Relaxed structures: SrCuF4

One point defect at a time was put into SrCuF4: F vacancy; Cu vacancy; Sr vacancy. The perfect cell has 24 atoms. Its lattice was held, and the atoms relaxed.

SrCuF4 (I4/mcm), spin-polarized, relaxed in r2SCAN+rVV10:
{"group": "I4/mcm", "cell": {"a": 5.624, "c": 10.563}, "sites": [["Cu", "4d", 0, 0.5, 0], ["F", "16l", 0.1708, 0.3292, 0.3761], ["Sr", "4a", 0, 0, 0.25]]}

A neutral F vacancy in SrCuF4 (I4/mcm), 24-atom cell, spin-polarized, relaxed in r2SCAN:
23
Lattice="-2.8298 2.8298 5.2962 2.8298 -2.8298 5.2962 5.6596 5.6596 0" pbc="T T T"
F 1.923 1.051 1.3
F 3.676 4.606 1.352
Sr 5.662 5.648 2.586
Sr 2.902 2.761 2.781
F 1.87 -0.96 3.754
F 0.933 1.872 3.924
F 3.73 6.559 3.87
F 4.724 3.835 4.011
F 1.802 4.632 3.963
F 3.941 1.112 4.322
Cu 2.813 5.643 5.244
Cu 2.81 -0.02 5.327
Cu 5.664 2.835 5.319
Cu 0.023 2.853 5.282
F 3.815 6.644 6.492
F 1.828 -1.002 6.576
F 1.051 1.923 6.596
F 4.606 3.676 6.649
F 1.897 4.727 6.654
Sr 5.648 5.662 7.883
Sr 2.761 2.902 8.077
F 1.872 0.933 9.22
F 3.835 4.724 9.308

A neutral F vacancy in SrCuF4 (I4/mcm), 24-atom cell, spin-polarized, relaxed in PBEsol:
23
Lattice="-2.8296 2.8296 5.2593 2.8296 -2.8296 5.2593 5.6591 5.6591 0" pbc="T T T"
F 1.912 1.082 1.291
F 3.675 4.601 1.367
Sr 5.654 5.649 2.564
Sr 2.916 2.766 2.778
F 1.882 -0.948 3.702
F 3.737 6.566 3.835
F 0.942 1.867 3.883
F 1.801 4.63 3.92
F 4.732 3.838 3.978
F 3.924 1.094 4.302
Cu 2.77 -0.06 5.234
Cu 0.035 2.864 5.247
Cu 2.813 5.642 5.212
Cu 5.658 2.829 5.296
F 1.825 -1.005 6.523
F 3.813 6.643 6.473
F 1.082 1.912 6.55
F 4.601 3.675 6.626
F 1.891 4.72 6.628
Sr 5.649 5.654 7.823
Sr 2.766 2.916 8.037
F 1.867 0.942 9.142
F 3.838 4.732 9.238

A neutral F vacancy in SrCuF4 (I4/mcm), 24-atom cell, spin-polarized, relaxed in r2SCAN+rVV10:
23
Lattice="-2.812 2.812 5.2815 2.812 -2.812 5.2815 5.624 5.624 0" pbc="T T T"
F 1.905 1.045 1.293
F 3.656 4.572 1.346
Sr 5.627 5.61 2.576
Sr 2.876 2.741 2.771
F 1.866 -0.946 3.747
F 0.923 1.851 3.915
F 3.705 6.517 3.852
F 4.69 3.818 4.001
F 1.782 4.594 3.959
F 3.931 1.119 4.322
Cu 2.795 5.607 5.228
Cu 2.808 -0.004 5.334
Cu 0.015 2.827 5.267
Cu 5.631 2.819 5.303
F 1.809 -1.003 6.55
F 3.803 6.615 6.462
F 1.045 1.905 6.575
F 4.572 3.656 6.627
F 1.885 4.697 6.64
Sr 5.61 5.627 7.857
Sr 2.741 2.876 8.052
F 1.851 0.923 9.196
F 3.818 4.69 9.283

A neutral Cu vacancy in SrCuF4 (I4/mcm), 24-atom cell, spin-polarized, relaxed in r2SCAN:
{"group": "C2/m", "cell": {"a": 10.592, "b": 8.004, "c": 8.004, "beta": 90.0}, "sites": [["Cu", "2b", 0, 0.5, 0], ["Cu", "2c", 0, 0, 0.5], ["Cu", "2d", 0, 0.5, 0.5], ["F", "4i", 0.0707, 0, 0.7206], ["F", "4i", 0.0858, 0.5, 0.7042], ["F", "4i", 0.1543, 0.5, 0.3752], ["F", "4i", 0.1947, 0, 0.1304], ["F", "8j", 0.1124, 0.3395, 0.0332], ["F", "8j", 0.1193, 0.1739, 0.4633], ["Sr", "8j", 0.2269, 0.2483, 0.7504]]}

A neutral Cu vacancy in SrCuF4 (I4/mcm), 24-atom cell, spin-polarized, relaxed in PBEsol:
{"group": "C2/m", "cell": {"a": 10.519, "b": 8.003, "c": 8.003, "beta": 90.0}, "sites": [["Cu", "2b", 0, 0.5, 0], ["Cu", "2c", 0, 0, 0.5], ["Cu", "2d", 0, 0.5, 0.5], ["F", "4i", 0.0746, 0, 0.7213], ["F", "4i", 0.0906, 0.5, 0.6932], ["F", "4i", 0.1467, 0.5, 0.3726], ["F", "4i", 0.192, 0, 0.1497], ["F", "8j", 0.1182, 0.3363, 0.0264], ["F", "8j", 0.1205, 0.1764, 0.4668], ["Sr", "8j", 0.2297, 0.2478, 0.7527]]}

A neutral Cu vacancy in SrCuF4 (I4/mcm), 24-atom cell, spin-polarized, relaxed in r2SCAN+rVV10:
{"group": "C2/m", "cell": {"a": 10.563, "b": 7.954, "c": 7.954, "beta": 90.0}, "sites": [["Cu", "2b", 0, 0.5, 0], ["Cu", "2c", 0, 0, 0.5], ["Cu", "2d", 0, 0.5, 0.5], ["F", "4i", 0.0696, 0, 0.7222], ["F", "4i", 0.0847, 0.5, 0.7067], ["F", "4i", 0.1556, 0.5, 0.3765], ["F", "4i", 0.1954, 0, 0.1247], ["F", "8j", 0.1118, 0.3383, 0.0351], ["F", "8j", 0.1194, 0.1745, 0.4629], ["Sr", "8j", 0.2258, 0.2477, 0.7515]]}

A neutral Sr vacancy in SrCuF4 (I4/mcm), 24-atom cell, spin-polarized, relaxed in r2SCAN:
{"group": "C222", "cell": {"a": 8.004, "b": 10.592, "c": 8.004}, "sites": [["Cu", "4k", 0.25, 0.25, 0.2498], ["Cu", "4k", 0.25, 0.25, 0.7376], ["F", "8l", 0.0592, 0.3428, 0.7178], ["F", "8l", 0.1158, 0.1078, 0.7457], ["F", "8l", 0.2286, 0.1347, 0.0914], ["F", "8l", 0.2387, 0.1305, 0.4132], ["Sr", "2a", 0, 0, 0], ["Sr", "2c", 0, 0.5, 0.5], ["Sr", "2d", 0, 0, 0.5]]}

A neutral Sr vacancy in SrCuF4 (I4/mcm), 24-atom cell, spin-polarized, relaxed in PBEsol:
{"group": "C222", "cell": {"a": 8.003, "b": 10.519, "c": 8.003}, "sites": [["Cu", "4k", 0.25, 0.25, 0.2488], ["Cu", "4k", 0.25, 0.25, 0.7379], ["F", "8l", 0.0653, 0.348, 0.7218], ["F", "8l", 0.111, 0.1111, 0.7445], ["F", "8l", 0.2277, 0.133, 0.0894], ["F", "8l", 0.2403, 0.1284, 0.4137], ["Sr", "2a", 0, 0, 0], ["Sr", "2c", 0, 0.5, 0.5], ["Sr", "2d", 0, 0, 0.5]]}

A neutral Sr vacancy in SrCuF4 (I4/mcm), 24-atom cell, spin-polarized, relaxed in r2SCAN+rVV10:
{"group": "C222", "cell": {"a": 7.954, "b": 10.563, "c": 7.954}, "sites": [["Cu", "4k", 0.25, 0.25, 0.2491], ["Cu", "4k", 0.25, 0.25, 0.7392], ["F", "8l", 0.0572, 0.342, 0.7195], ["F", "8l", 0.1162, 0.107, 0.7462], ["F", "8l", 0.2309, 0.1343, 0.0896], ["F", "8l", 0.2392, 0.1305, 0.4138], ["Sr", "2a", 0, 0, 0], ["Sr", "2c", 0, 0.5, 0.5], ["Sr", "2d", 0, 0, 0.5]]}
